Relaxed structures: Ta4SeS

Sheets with different numbers of (001) layers were taken from layered Ta4SeS, stacked as in the bulk. Each sheet stands free in vacuum, and its atoms and in-plane lattice relaxed.

Ta4SeS (P4mm), relaxed in PBE+D3(BJ) (VASP):
{"group": "P4mm", "cell": {"a": 3.332, "c": 9.287}, "sites": [["S", "1b", 0.5, 0.5, 0.6303], ["Se", "1a", 0, 0, 0.39], ["Ta", "1a", 0, 0, 0.0792], ["Ta", "1a", 0, 0, 0.7288], ["Ta", "1b", 0.5, 0.5, 0.2578], ["Ta", "1b", 0.5, 0.5, 0.9138]]}

A sheet of Ta4SeS (P4mm), 1 layer, relaxed in PBE+D3(BJ) (VASP):
6
Lattice="3.3325 0 0 0 3.3325 0 0 0 20.1094" pbc="T T F"
S 1.666 1.666 6.501
Ta 0 0 7.508
Ta 1.666 1.666 9.185
Ta 0 0 10.706
Ta 1.666 1.666 12.336
Se 0 0 13.6

A sheet of Ta4SeS (P4mm), 2 layers, relaxed in PBE+D3(BJ) (VASP):
12
Lattice="3.3318 0 0 0 3.3318 0 0 0 30.227" pbc="T T F"
S 1.666 1.666 6.905
Ta 0 0 7.924
Ta 1.666 1.666 9.591
Ta 0 0 11.114
Ta 1.666 1.666 12.781
Se 0 0 14.006
S 1.666 1.666 16.241
Ta 0 0 17.164
Ta 1.666 1.666 18.883
Ta 0 0 20.416
Ta 1.666 1.666 22.041
Se 0 0 23.309
